Relaxed structures: Sn6S2SeTe3

Films of Sn6S2SeTe3 with (010) faces were cut to different thicknesses. Each has the bulk's composition, and bare surfaces. Indices refer to the conventional cell of the ordered crystal (C2/m). On the hexagonal axes of the simpler crystal in which S and Se aren't told apart, (010) is of the type {11-20}. The in-plane lattice was held at the bulk's, and all atoms relaxed.

The (010) surface of Sn6S2SeTe3 (C2/m), 6.4 Å film, relaxed in r2SCAN:
12
Lattice="7.4588 0.0043 0 -2.5291 7.0729 0 0 0 17.3769" pbc="T T F"
Te 0 0 6.455
Sn 4.939 1.634 6.581
Sn -0.009 5.443 6.581
S 2.465 3.539 6.874
Se 3.729 0.002 8.688
Sn 1.399 1.969 8.688
Te -1.265 3.536 8.688
Sn 3.531 5.109 8.688
S 2.465 3.539 10.503
Sn 4.939 1.634 10.796
Sn -0.009 5.443 10.796
Te 0 0 10.922

The (010) surface of Sn6S2SeTe3 (C2/m), 6.4 Å film, relaxed in PBEsol:
12
Lattice="7.3634 0.0003 0 -2.5005 6.989 0 0 0 17.3769" pbc="T T F"
Te 0 0 6.52
Sn 4.689 1.747 6.593
Sn 0.174 5.242 6.593
S 2.431 3.495 6.881
Se 3.682 0 8.688
Sn 1.277 1.776 8.688
Te -1.25 3.494 8.688
Sn 3.586 5.213 8.688
S 2.431 3.495 10.496
Sn 4.689 1.747 10.784
Sn 0.174 5.242 10.784
Te 0 0 10.857

The (010) surface of Sn6S2SeTe3 (C2/m), 12.9 Å film, relaxed in r2SCAN:
24
Lattice="7.4588 0.0043 0 -2.5291 7.0729 0 0 0 23.8082" pbc="T T F"
Te 0 0 6.221
Sn 4.777 1.83 6.259
Sn 0.152 5.248 6.259
S 2.465 3.539 6.6
Se 3.729 0.002 8.039
Sn 1.319 1.766 8.215
Te -1.265 3.536 8.24
Sn 3.61 5.311 8.215
Te 0 0 10.903
Sn 4.788 1.764 10.948
Sn 0.141 5.313 10.948
S 2.465 3.539 11.172
S 3.729 0.002 12.636
Sn 1.406 1.777 12.86
Te -1.265 3.536 12.905
Sn 3.524 5.301 12.86
Te 0 0 15.568
Sn 4.875 1.775 15.594
Sn 0.055 5.302 15.594
Se 2.465 3.539 15.769
S 3.729 0.002 17.208
Sn 1.417 1.711 17.549
Sn 3.513 5.366 17.549
Te -1.265 3.536 17.587

The (010) surface of Sn6S2SeTe3 (C2/m), 12.9 Å film, relaxed in PBEsol:
24
Lattice="7.3634 0.0003 0 -2.5005 6.989 0 0 0 23.8082" pbc="T T F"
Te 0 0 6.402
Sn 4.722 1.766 6.582
Sn 0.14 5.223 6.582
S 2.431 3.495 6.72
Se 3.682 0 8.445
Sn 1.31 1.774 8.4
Sn 3.553 5.215 8.4
Te -1.25 3.494 8.56
Te 0 0 10.852
Sn 4.719 1.71 11.013
S 2.431 3.495 10.984
Sn 0.144 5.279 11.013
S 3.682 0 12.824
Sn 1.395 1.784 12.795
Sn 3.468 5.205 12.795
Te -1.25 3.494 12.956
Te 0 0 15.248
Sn 4.804 1.72 15.409
Se 2.431 3.495 15.363
Sn 0.059 5.269 15.409
S 3.682 0 17.088
Sn 1.391 1.729 17.227
Sn 3.472 5.261 17.227
Te -1.25 3.494 17.406

The (010) surface of Sn6S2SeTe3 (C2/m), 19.3 Å film, relaxed in r2SCAN:
36
Lattice="7.4588 0.0043 0 -2.5291 7.0729 0 0 0 30.2394" pbc="T T F"
Te 0 0 6.253
Sn 4.757 1.835 6.38
Sn 0.172 5.242 6.38
S 2.465 3.539 6.641
Se 3.729 0.002 8.21
Sn 1.296 1.758 8.288
Sn 3.633 5.319 8.288
Te -1.265 3.536 8.389
Te 0 0 10.769
Sn 4.765 1.727 10.879
Sn 0.164 5.35 10.879
S 2.465 3.539 10.988
S 3.729 0.002 12.797
Sn 1.377 1.814 12.846
Sn 3.553 5.263 12.846
Te -1.265 3.536 12.928
Te 0 0 15.12
Sn 4.843 1.669 15.12
Se 2.465 3.539 15.12
Sn 0.087 5.408 15.12
Te -1.265 3.536 17.311
S 3.729 0.002 17.442
Sn 1.377 1.814 17.393
Sn 3.553 5.263 17.393
S 2.465 3.539 19.251
Sn 4.765 1.727 19.361
Sn 0.164 5.35 19.361
Te 0 0 19.471
Te -1.265 3.536 21.85
Se 3.729 0.002 22.029
Sn 1.296 1.758 21.952
Sn 3.633 5.319 21.952
S 2.465 3.539 23.598
Sn 4.757 1.835 23.859
Sn 0.172 5.242 23.859
Te 0 0 23.987

The (010) surface of Sn6S2SeTe3 (C2/m), 19.3 Å film, relaxed in PBEsol:
36
Lattice="7.3634 0.0003 0 -2.5005 6.989 0 0 0 30.2394" pbc="T T F"
Te 0 0 6.454
Sn 4.721 1.764 6.609
Sn 0.142 5.225 6.609
S 2.431 3.495 6.786
Se 3.682 0 8.504
Sn 1.306 1.776 8.49
Sn 3.557 5.213 8.49
Te -1.25 3.494 8.615
Te 0 0 10.838
Sn 4.706 1.713 10.943
S 2.431 3.495 10.925
Sn 0.157 5.276 10.943
S 3.682 0 12.911
Sn 1.367 1.79 12.886
Sn 3.496 5.199 12.886
Te -1.25 3.494 12.994
Te 0 0 15.12
Sn 4.742 1.624 15.12
Se 2.431 3.495 15.12
Sn 0.121 5.365 15.12
Te -1.25 3.494 17.245
S 3.682 0 17.329
Sn 1.367 1.79 17.354
Sn 3.496 5.199 17.354
Sn 4.706 1.713 19.297
S 2.431 3.495 19.315
Sn 0.157 5.276 19.297
Te 0 0 19.402
Te -1.25 3.494 21.625
Se 3.682 0 21.736
Sn 1.306 1.776 21.749
Sn 3.557 5.213 21.749
S 2.431 3.495 23.454
Sn 4.721 1.764 23.63
Sn 0.142 5.225 23.63
Te 0 0 23.786
